Y4SeS3 (Cmmm)

This crystal was derived from Sc4SeS3 (Cmmm) by replacing Sc by Y.

Structure relaxed by r2SCAN in the program VASP. Relaxed separately: PBEsol (GPAW) and the machine-learned potential PET-OMAD-S.

Computing times, on virtual CPUs of a shared AMD EPYC server
Method | k-points | One run
r2SCAN (VASP) | 6×6×10 | not given
PBEsol (GPAW) | 6×6×10 | 3.6 min on 6 CPUs
PET-OMAD-S | n/a | under 1 s on 1 CPU
One run is the wall time to compute the 8-atom cell from scratch, at fixed geometry with those k-points, plus any analysis of its bands, orbitals and charges, which differs between methods.

The formation energy's elemental references include the S8 molecule. The density of states is a broadened average over interpolated bands, and can be 20% or more from the value at the Fermi level itself.

Orthorhombic, Cmmm (No. 65), with a = 7.923 Å, b = 11.179 Å, c = 3.943 Å
S 2d (0, 0, 1/2), 4e (1/4, 1/4, 0)
Y 4g (0.231, 0, 0), 4j (0, 0.2402, 1/2)
Se 2c (0, 1/2, 1/2)

Method | Formation energy (eV/atom) | Volume per atom (Å³) | Bulk modulus (GPa) | Density of states at E_F (states/eV per atom)
r2SCAN | −2.222 | 21.83 | n/a | 0.38
PBEsol | −2.094 | 20.98 | n/a | 0.39
PET-OMAD-S | −2.081 | 20.96 | 95 | n/a

It has no band gap in r2SCAN, and the states at the Fermi level are mainly Y d. M11-L in the program VASP has no result, as it failed a test of convergence.

At 0 K, PET-OMAD-S finds no imaginary vibration in a supercell of 64 atoms.